Crystal record: Ca2Ni4AgP3 (P-4m2)

Ca2Ni4AgP3 was modelled from Ca2Pd4AgSb3 (P-4m2) by replacing Pd by Ni, then replacing Sb by P.

Our DFT code relaxed the cell in r2SCAN, with our DFT code's soft PAW datasets, plane waves to 500 eV, Gaussian smearing of 0.1 eV. A copy was also relaxed with the hybrid HSE06 (our DFT code) and PBEsol (our DFT code).

Computing times, on virtual CPUs of a shared AMD EPYC server
Method | k-points | One run
r2SCAN (our DFT code) | 8×8×3 | 59 s on 1 CPU
r2SCAN (VASP) | 8×8×3 | not given
PBEsol (our DFT code) | 8×8×3 | 34 s on 1 CPU
r2SCAN+rVV10 (our DFT code) | 8×8×3 | 37 s on 1 CPU
HSE06 (our DFT code) | 8×8×3 | 69 s on 6 CPUs
PBEsol+DMFT (w2dynamics) | 10×10×4 | not given
One run is the wall time to compute the 10-atom cell from scratch, at fixed geometry with those k-points, plus any analysis of its bands, orbitals and charges, which differs between methods. DMFT's k-points and times are for primitive cells, which can have fewer atoms, and one run covers its bands and all the iterations of its loop.

The properties listed below are for a state with no moment on Ni. The formation energy's elemental references include orthorhombic P. HSE06 tends to make a metal's bands too wide and its moments too large, so a GGA is often nearer to measurement. The density of states is a broadened average over interpolated bands, and can be 20% or more from the value at the Fermi level itself.

The crystal is tetragonal (P-4m2). Its primitive cell in fractional coordinates:
a, b, c = 3.989, 3.989, 9.441 Å; α, β, γ = 90°, 90°, 90°
Ca 0 0.5 0.2447
Ca 0.5 0 0.7553
Ni 0 0 0
Ni 0.5 0.5 0
Ni 0 0.5 0.6464
Ni 0.5 0 0.3536
Ag 0.5 0.5 0.5
P 0 0 0.5
P 0 0.5 0.8759
P 0.5 0 0.1241

Formation energy (eV/atom): r2SCAN gives −0.674, HSE06 gives −0.632, PBEsol gives −0.686
Volume per atom (Å³): r2SCAN gives 15.02, HSE06 gives 15.09, PBEsol gives 14.71
Bulk modulus (GPa): PBEsol gives 129
Density of states at E_F (states/eV per atom): r2SCAN gives 0.49, HSE06 gives 0.35, PBEsol gives 0.50
Shear modulus (GPa): PBEsol gives 38
Debye temperature from elasticity (K): PBEsol gives 351

It has no band gap in r2SCAN. It has none in HSE06 either. With 10×10×4 k-points in place of 8×8×3, r2SCAN gives a density of states at E_F of 0.53 states/eV per atom. Dynamical mean-field theory (PBEsol+DMFT in w2dynamics; U = 8.5 eV and J = 0.93 eV on Ni d; a static U of 2 eV on P p) describes the paramagnet at 600 K. Such results depend on U and J, and some true Mott insulators stay metals. The paramagnet is a Fermi liquid. It has a mass enhancement of 1.3 and no large unscreened d moment.

At 0 K, PBEsol finds no imaginary vibration at the zone centre.